Crystal record: In4GaSb4P (Imm2)

This crystal was built from In4GaP5 (Imm2; itself made from InP by substitution) by replacing 80% of the P by Sb in an ordered pattern.

Method
PBEsol: plane-wave DFT (VASP), gave the structure
PET-OMAD-S: machine-learned potential, relaxed for itself

Computing times, on virtual CPUs of a shared server
Method | k-points | One run
PBEsol (VASP) | 7×7×7 | 2.2 min on 8 CPUs
PET-OMAD-S | n/a | under 1 s on 1 CPU
One run is the wall time to compute the 10-atom cell from scratch, at fixed geometry with those k-points, plus any analysis of its bands, orbitals and charges, which differs between methods.

The density of states is a broadened average over interpolated bands, and can be 20% or more from the value at the Fermi level itself. The formation energy's elemental references include orthorhombic P.

Structure
data_In4GaSb4P
_symmetry_space_group_name_H-M 'Imm2'
_symmetry_Int_Tables_number 44
_cell_length_a 4.451
_cell_length_b 22.447
_cell_length_c 6.27
_cell_angle_alpha 90
_cell_angle_beta 90
_cell_angle_gamma 90
loop_
_atom_site_label
_atom_site_fract_x
_atom_site_fract_y
_atom_site_fract_z
Sb1 0 0.3049 0.758
Sb2 0 0.091 0.7602
P1 0.5 0 0.2235
Ga1 0 0 0.0315
In1 0 0.413 0.9885
In2 0 0.1985 0.9908

Properties
Property | Method and value
Formation energy (eV/atom) | PBEsol gives −0.074, PET-OMAD-S gives −0.077
Volume per atom (Å³) | PBEsol gives 31.32, PET-OMAD-S gives 31.23
Bulk modulus (GPa) | PET-OMAD-S gives 45
Density of states within 0.4 eV of E_F (states/eV per atom) | PBEsol gives 0.07

It has no band gap in PBEsol.

Stability
At 0 K, PET-OMAD-S finds no imaginary vibration in a supercell of 80 atoms. Its PBEsol energy of mixing from In4GaP5 and In4GaSb5 in the Imm2 structure is +36 meV/atom.